Relaxed structures: CuZnO2

In CuZnO2, every Zn atom was replaced by Mg, Cd or Hg. Each began in the structure of CuZnO2, and the atoms and the lattice relaxed within its symmetry.

CuZnO2 (P3m1), relaxed in LDA (GPAW):
{"group": "P3m1", "cell": {"a": 3.131, "c": 5.186}, "sites": [["Cu", "1a", 0, 0, 0.4985], ["O", "1a", 0, 0, 0.8812], ["O", "1c", "2/3", "1/3", 0.3788], ["Zn", "1c", "2/3", "1/3", 0.0021]]}

CuMgO2 (P-6m2), relaxed in LDA (GPAW) (doubtful):
{"group": "P-6m2", "cell": {"a": 3.445, "c": 4.063}, "sites": [["Cu", "1a", 0, 0, 0], ["Mg", "1f", "2/3", "1/3", 0.5], ["O", "1b", 0, 0, 0.5], ["O", "1e", "2/3", "1/3", 0]]}

CuCdO2 (P3m1), held on the lattice of CuZnO2, relaxed in LDA (GPAW) (doubtful):
{"group": "P3m1", "cell": {"a": 3.131, "c": 5.186}, "sites": [["Cd", "1c", "2/3", "1/3", 0.0205], ["Cu", "1a", 0, 0, 0.4829], ["O", "1a", 0, 0, 0.8386], ["O", "1c", "2/3", "1/3", 0.4186]]}
